Relaxed structures: SiC

In SiC, one Si atom in 16 (site 2 of 2) was replaced by Al, P or Ga. All runs used one cell of 32 atoms, in which the atoms and the lattice relaxed.

Al substituting for Si (site 2 of 2) in SiC (P63mc), 1 in 16, relaxed in PBEsol (VASP):
{"group": "P3m1", "cell": {"a": 6.172, "c": 10.142}, "sites": [["Al", "1a", 0, 0, 0.6851], ["C", "1a", 0, 0, 0.0007], ["C", "1a", 0, 0, 0.4914], ["C", "1b", "1/3", "2/3", 0.7507], ["C", "1c", "2/3", "1/3", 0.2501], ["C", "3d", 0.0003, 0.5002, 0.5004], ["C", "3d", 0.0006, 0.5003, 0.0019], ["C", "3d", 0.1674, 0.3347, 0.2491], ["C", "3d", 0.3465, 0.1733, 0.7539], ["Si", "1a", 0, 0, 0.1884], ["Si", "1b", "1/3", "2/3", 0.9385], ["Si", "1c", "2/3", "1/3", 0.438], ["Si", "3d", 0.0006, 0.5003, 0.188], ["Si", "3d", 0.1661, 0.3322, 0.4365], ["Si", "3d", 0.3355, 0.1677, 0.9379], ["Si", "3d", 0.5004, 0.0008, 0.6875]]}

P substituting for Si (site 2 of 2) in SiC (P63mc), 1 in 16, relaxed in PBEsol (VASP):
{"group": "P3m1", "cell": {"a": 6.157, "c": 10.034}, "sites": [["C", "1a", 0, 0, 0.0003], ["C", "1a", 0, 0, 0.5064], ["C", "1b", "1/3", "2/3", 0.7498], ["C", "1c", "2/3", "1/3", 0.2497], ["C", "3d", 0.1662, 0.3323, 0.2507], ["C", "3d", 0.3256, 0.1628, 0.7477], ["C", "3d", 0.5, 0.0001, 0.9995], ["C", "3d", 0.5002, 0.0004, 0.5], ["P", "1a", 0, 0, 0.6871], ["Si", "1a", 0, 0, 0.1884], ["Si", "1b", "1/3", "2/3", 0.938], ["Si", "1c", "2/3", "1/3", 0.4377], ["Si", "3d", 0.0036, 0.5018, 0.6859], ["Si", "3d", 0.1675, 0.3349, 0.439], ["Si", "3d", 0.3327, 0.1663, 0.9388], ["Si", "3d", 0.5002, 0.0004, 0.1884]]}

Ga substituting for Si (site 2 of 2) in SiC (P63mc), 1 in 16, relaxed in PBEsol (VASP):
{"group": "P3m1", "cell": {"a": 6.171, "c": 10.158}, "sites": [["C", "1a", 0, 0, 0.0007], ["C", "1a", 0, 0, 0.4897], ["C", "1b", "1/3", "2/3", 0.751], ["C", "1c", "2/3", "1/3", 0.2503], ["C", "3d", 0.0003, 0.5002, 0.5005], ["C", "3d", 0.0006, 0.5003, 0.0022], ["C", "3d", 0.1674, 0.3348, 0.249], ["C", "3d", 0.348, 0.174, 0.7545], ["Ga", "1a", 0, 0, 0.6833], ["Si", "1a", 0, 0, 0.1883], ["Si", "1b", "1/3", "2/3", 0.9388], ["Si", "1c", "2/3", "1/3", 0.4379], ["Si", "3d", 0.0005, 0.5003, 0.188], ["Si", "3d", 0.1665, 0.333, 0.4359], ["Si", "3d", 0.3356, 0.1678, 0.9386], ["Si", "3d", 0.5001, 0.0001, 0.6872]]}
